Relaxed structures: MoSe2

In MoSe2, every Se atom was replaced by S or Te. Each began in the structure of MoSe2, and the atoms and the lattice relaxed within its symmetry.

MoTe2 (R3m), relaxed in rev-vdW-DF2 (Quantum ESPRESSO):
{"group": "R3m", "cell": {"a": 3.556, "c": 21.157}, "sites": [["Mo", "3a", 0, 0, 0.3332], ["Te", "3a", 0, 0, 0.5809], ["Te", "3a", 0, 0, 0.7523]]}

MoS2 (R3m), held on the lattice of MoSe2, relaxed in rev-vdW-DF2 (Quantum ESPRESSO):
{"group": "R3m", "cell": {"a": 3.306, "c": 19.54}, "sites": [["Mo", "3a", 0, 0, 0.6668], ["S", "3a", 0, 0, 0.2551], ["S", "3a", 0, 0, 0.4118]]}
